Computed properties of Mn5FeGeGa (Amm2)

This crystal was modelled from Mn6GeSi (Amm2) by replacing Si by Ga, then replacing 16.7% of the Mn by Fe in an ordered pattern.

Our DFT code relaxed the cell in PBEsol, with our DFT code's soft PAW datasets, plane waves to 420 eV, Gaussian smearing of 0.1 eV. A copy was also relaxed with the hybrid HSE06 (our DFT code) and the machine-learned potential SevenNet-0.

Computing times, on virtual CPUs of a shared AMD EPYC server
Method | k-points | One run
PBEsol (our DFT code) | 9×8×8 | 3.5 min on 1 CPU
r2SCAN (VASP) | 9×8×8 | not given
HSEsol (our DFT code) | 7×7×7 | 3.4 min on 12 CPUs
HSE06 (our DFT code) | 7×7×7 | 3.7 min on 16 CPUs
SevenNet-0 | n/a | under 1 s on 1 CPU
PBEsol+DMFT (w2dynamics) | 8×8×8 | not given
One run is the wall time to compute the 8-atom cell from scratch, at fixed geometry with those k-points, plus any analysis of its bands, orbitals and charges, which differs between methods. DMFT's k-points and times are for primitive cells, which can have fewer atoms, and one run covers its bands and all the iterations of its loop.

The formation energy's elemental references include antiferromagnetic fcc Mn. HSE06 tends to make a metal's bands too wide and its moments too large, so a GGA is often nearer to measurement. The density of states is a broadened average over interpolated bands, and can be 20% or more from the value at the Fermi level itself. Bulk Mn5FeGeGa was computed with parallel spins. At its relaxed geometry under PBEsol, the lower of two antiparallel starts ends within 15 meV per magnetic atom, so the true order is left open.

Orthorhombic, Amm2 (No. 38), with a = 4.095 Å, b = 5.099 Å, c = 8.769 Å
Ga 2b (1/2, 0, 0.212)
Fe 2a (0, 0, 0.040)
Mn 2b (1/2, 0, 0.719), 4d (0, 0.259, 0.299), 4e (1/2, 0.262, 0.459)
Ge 2a (0, 0, 0.545)

Property | Method and value
Formation energy (eV/atom) | PBEsol gives −0.067, SevenNet-0 gives −0.057
Spin moment per atom (μB) | PBEsol gives 1.08, HSE06 gives 2.97
Volume per atom (Å³) | PBEsol gives 11.44, SevenNet-0 gives 11.94
Bulk modulus (GPa) | SevenNet-0 gives 113
Density of states within 0.4 eV of E_F (states/eV per atom) | PBEsol gives 1.20, HSE06 gives 0.36

It has no band gap in PBEsol, and the states at the Fermi level are mainly Mn d. It has none in HSEsol or HSE06 either. Dynamical mean-field theory (PBEsol+DMFT in w2dynamics; U = 6.6 eV and J = 0.82 eV on Fe d; U = 6 eV and J = 0.76 eV on Mn d) describes the paramagnet at 600 K. Such results depend on U and J. The paramagnet is a bad metal, in which d electrons of Mn scatter too strongly to form quasiparticles, so it has no mass enhancement. It has unscreened d moments of up to 1.7 μB.

At 0 K, SevenNet-0 finds no imaginary vibration in a supercell of 64 atoms. Its PBEsol energy of mixing from Mn6GeGa and Fe6GeGa in the Amm2 structure is −5 meV/atom.